Crystal record: Ni2CuSn (Pmm2)

This crystal was modelled from Ag2CuSn (Pmm2; itself made from Ag3Sn by substitution) by replacing Ag by Ni.

VASP relaxed the cell in PBEsol, with PBE PAW potentials (Ni, Cu, Sn_d), a 500 eV cutoff, Gaussian smearing of 0.1 eV. A copy was also relaxed with the machine-learned potential MACE-MPA-0.

Computing times, on virtual CPUs of a shared server
Method | k-points | One run
PBEsol (VASP) | 8×7×8 | 3.6 min on 2 CPUs
r2SCAN+rVV10 (VASP) | 8×7×8 | 7.2 min on 8 CPUs
MACE-MPA-0 | n/a | under 1 s on 1 CPU
One run is the wall time to compute the 8-atom cell from scratch, at fixed geometry with those k-points, plus any analysis of its bands, orbitals and charges, which differs between methods.

The density of states is a broadened average over interpolated bands, and can be 20% or more from the value at the Fermi level itself. The properties listed below are for a state with no moment on Ni.

The crystal is orthorhombic (Pmm2). Its primitive cell in POSCAR format:
Ni2CuSn
1.0
4.2445 0 0
0 5.2463 0
0 0 4.6018
Cu Ni Sn
2 4 2
Direct
0 0.2498 0.8454
0 0.7502 0.8454
0.5 0 0.681
0 0.5 0.3196
0.5 0.2502 0.158
0.5 0.7498 0.158
0 0 0.3377
0.5 0.5 0.6549

Property | PBEsol | MACE-MPA-0
Formation energy (eV/atom) | −0.157 | −0.116
Volume per atom (Å³) | 12.81 | 13.33
Bulk modulus (GPa) | n/a | 142
Density of states at E_F (states/eV per atom) | 0.57 | n/a

It has no band gap in PBEsol, and the states at the Fermi level are mainly Ni d.

At 0 K, MACE-MPA-0 finds no imaginary vibration in a supercell of 64 atoms.